Relaxed structures: HfNb3N4

In HfNb3N4, every Nb atom was replaced by Ti or V. Each began in the structure of HfNb3N4, and the atoms and the lattice relaxed within its symmetry.

HfTi3N4 (Pmm2), relaxed in r2SCAN:
{"group": "Pmm2", "cell": {"a": 2.992, "b": 5.198, "c": 5.172}, "sites": [["Hf", "1d", 0.5, 0.5, 0.6668], ["N", "2g", 0, 0.2434, 0.4944], ["N", "2h", 0.5, 0.2461, 0.0057], ["Ti", "1a", 0, 0, 0.8361], ["Ti", "1b", 0, 0.5, 0.1655], ["Ti", "1c", 0.5, 0, 0.3315]]}

HfTi3N4 (Pmm2), relaxed in PBEsol:
{"group": "Pmm2", "cell": {"a": 2.975, "b": 5.156, "c": 5.143}, "sites": [["Hf", "1d", 0.5, 0.5, 0.6665], ["N", "2g", 0, 0.2425, 0.4939], ["N", "2h", 0.5, 0.2459, 0.006], ["Ti", "1a", 0, 0, 0.8363], ["Ti", "1b", 0, 0.5, 0.1662], ["Ti", "1c", 0.5, 0, 0.3312]]}

HfV3N4 (Pmm2), relaxed in PBEsol:
{"group": "Pmm2", "cell": {"a": 2.852, "b": 5.203, "c": 4.919}, "sites": [["Hf", "1d", 0.5, 0.5, 0.6657], ["N", "2g", 0, 0.2349, 0.4904], ["N", "2h", 0.5, 0.2414, 0.0112], ["V", "1a", 0, 0, 0.8388], ["V", "1b", 0, 0.5, 0.1615], ["V", "1c", 0.5, 0, 0.3307]]}

HfV3N4 (Pmm2), held on the lattice of HfNb3N4, spin-polarized, relaxed in r2SCAN (doubtful):
{"group": "Pmm2", "cell": {"a": 3.008, "b": 5.55, "c": 5.215}, "sites": [["Hf", "1d", 0.5, 0.5, 0.6683], ["N", "2g", 0, 0.2428, 0.4949], ["N", "2h", 0.5, 0.2434, 0.0051], ["V", "1a", 0, 0, 0.8394], ["V", "1b", 0, 0.5, 0.1637], ["V", "1c", 0.5, 0, 0.3286]]}

HfV3N4 (Pmm2), held on the lattice of HfNb3N4, spin-polarized, relaxed in PBEsol:
{"group": "Pmm2", "cell": {"a": 2.994, "b": 5.489, "c": 5.193}, "sites": [["Hf", "1d", 0.5, 0.5, 0.6635], ["N", "2g", 0, 0.2361, 0.4942], ["N", "2h", 0.5, 0.241, 0.0098], ["V", "1a", 0, 0, 0.8415], ["V", "1b", 0, 0.5, 0.1556], ["V", "1c", 0.5, 0, 0.3313]]}
